Relaxed structures: Ti4Ni4GeSi3

The amount of Ag in Ti4Ni4GeSi3 was varied, by putting it in place of one Ni atom (site 1 of 4) in cells of 24 and 12 atoms. In each cell the atoms and the lattice relaxed.

Ti4Ni4GeSi3 (Pm), relaxed in r2SCAN (GPAW):
{"group": "Pm", "cell": {"a": 6.158, "b": 3.663, "c": 7.007, "beta": 90.26}, "sites": [["Ge", "1b", 0.7379, 0.5, 0.8772], ["Ni", "1a", 0.1408, 0, 0.4391], ["Ni", "1a", 0.6358, 0, 0.0673], ["Ni", "1b", 0.3531, 0.5, 0.9401], ["Ni", "1b", 0.8638, 0.5, 0.554], ["Si", "1a", 0.2648, 0, 0.1219], ["Si", "1a", 0.7655, 0, 0.3799], ["Si", "1b", 0.2344, 0.5, 0.6201], ["Ti", "1a", 0.0272, 0, 0.8161], ["Ti", "1a", 0.5201, 0, 0.6807], ["Ti", "1b", 0.4774, 0.5, 0.3189], ["Ti", "1b", 0.9791, 0.5, 0.1846]]}

Ti4Ni4GeSi3 (Pm), relaxed in LDA (CP2K):
{"group": "Pm", "cell": {"a": 6.061, "b": 3.602, "c": 6.906, "beta": 90.27}, "sites": [["Ge", "1b", 0.7387, 0.5, 0.8771], ["Ni", "1a", 0.1406, 0, 0.4397], ["Ni", "1a", 0.6357, 0, 0.0662], ["Ni", "1b", 0.354, 0.5, 0.9407], ["Ni", "1b", 0.8639, 0.5, 0.5538], ["Si", "1a", 0.2638, 0, 0.1221], ["Si", "1a", 0.7647, 0, 0.3797], ["Si", "1b", 0.2355, 0.5, 0.6204], ["Ti", "1a", 0.0274, 0, 0.8161], ["Ti", "1a", 0.5215, 0, 0.6813], ["Ti", "1b", 0.4765, 0.5, 0.3186], ["Ti", "1b", 0.9778, 0.5, 0.1844]]}

Ag substituting for Ni (site 1 of 4) in Ti4Ni4GeSi3 (Pm), 12.5% Ag, relaxed in PBEsol (VASP):
24
Lattice="-6.1544 3.6742 0.0128 6.1544 3.6742 -0.0128 0.0148 3.6742 -7.0615" pbc="T T T"
Ni 2.194 9.185 -6.656
Ni 2.161 5.511 -6.644
Ge -1.626 9.185 -6.32
Ge -1.595 5.511 -6.157
Ti 0.211 3.689 -5.806
Ti 0.21 7.334 -5.806
Ti 3.221 7.344 -4.821
Ti -2.933 7.353 -4.808
Si -4.613 5.511 -4.403
Si 1.461 5.511 -4.383
Ag 5.273 5.511 -3.951
Ni -0.823 5.511 -3.905
Ni 0.891 3.682 -3.109
Ni 0.891 7.341 -3.109
Si -1.467 3.752 -2.595
Si -1.467 7.271 -2.595
Ti -3.257 5.511 -2.226
Ti 2.928 5.511 -2.235
Ti -0.089 5.511 -1.311
Ti -0.148 1.837 -1.243
Si -4.524 3.677 -0.864
Si 1.63 3.671 -0.877
Ni 3.902 3.709 -0.463
Ni -2.252 3.639 -0.45

Ag substituting for Ni (site 1 of 4) in Ti4Ni4GeSi3 (Pm), 12.5% Ag, relaxed in LDA (CP2K):
24
Lattice="-6.099 3.6304 0.0129 6.099 3.6304 -0.0129 0.015 3.6304 -6.9823" pbc="T T T"
Ni 2.149 5.446 -6.569
Ni 2.182 9.076 -6.583
Ge -1.61 9.076 -6.259
Ge -1.579 5.446 -6.091
Ti 0.207 3.647 -5.741
Ti 0.207 7.244 -5.741
Ti -2.905 7.266 -4.758
Ti 3.194 7.255 -4.771
Si -4.565 5.446 -4.355
Si 1.45 5.446 -4.331
Ni -0.811 5.446 -3.863
Ag 5.23 5.446 -3.911
Ni 0.878 3.639 -3.073
Ni 0.878 7.253 -3.073
Si -1.459 3.712 -2.564
Si -1.459 7.179 -2.564
Ti -3.232 5.446 -2.201
Ti 2.9 5.446 -2.209
Ti -0.085 5.446 -1.297
Ti -0.149 1.815 -1.229
Si 1.614 3.627 -0.863
Si -4.485 3.634 -0.85
Ni 3.862 3.665 -0.454
Ni -2.237 3.596 -0.441

Ag substituting for Ni (site 1 of 4) in Ti4Ni4GeSi3 (Pm), 25% Ag, relaxed in PBEsol (VASP):
12
Lattice="0 -3.6942 0 -6.1953 0 0.0378 0.0436 0 -7.1463" pbc="T T T"
Ni -3.988 -1.847 -6.705
Ge -1.613 -1.847 -6.361
Ti -5.936 0 -5.88
Ti -2.932 0 -4.868
Si -4.62 -1.847 -4.433
Ag -0.86 -1.847 -3.982
Ni -5.253 0 -3.11
Si -1.488 0 -2.532
Ti -3.269 -1.847 -2.222
Ti -0.108 -1.847 -1.268
Si -4.551 0 -0.865
Ni -2.292 0 -0.426

Ag substituting for Ni (site 1 of 4) in Ti4Ni4GeSi3 (Pm), 25% Ag, relaxed in r2SCAN (GPAW):
12
Lattice="0 -3.7089 0 -6.2467 0 0.0381 0.0442 0 -7.1766" pbc="T T T"
Ni -4.016 -1.854 -6.729
Ge -1.629 -1.854 -6.394
Ti -5.982 0 -5.911
Ti -2.966 0 -4.887
Si -4.66 -1.854 -4.449
Ag -0.865 -1.854 -4.005
Ni -5.298 0 -3.117
Si -1.502 0 -2.538
Ti -3.295 -1.854 -2.231
Ti -0.101 -1.854 -1.274
Si -4.583 0 -0.866
Ni -2.319 0 -0.43

Ag substituting for Ni (site 1 of 4) in Ti4Ni4GeSi3 (Pm), 25% Ag, relaxed in LDA (CP2K):
12
Lattice="0 -3.6496 0 -6.1431 0 0.0369 0.0427 0 -7.0713" pbc="T T T"
Ni -3.946 -1.825 -6.635
Ge -1.598 -1.825 -6.302
Ti -5.887 0 -5.82
Ti -2.904 0 -4.816
Si -4.575 -1.825 -4.39
Ag -0.848 -1.825 -3.944
Ni -5.213 0 -3.078
Si -1.484 0 -2.495
Ti -3.248 -1.825 -2.202
Ti -0.105 -1.825 -1.255
Si -4.514 0 -0.853
Ni -2.28 0 -0.414
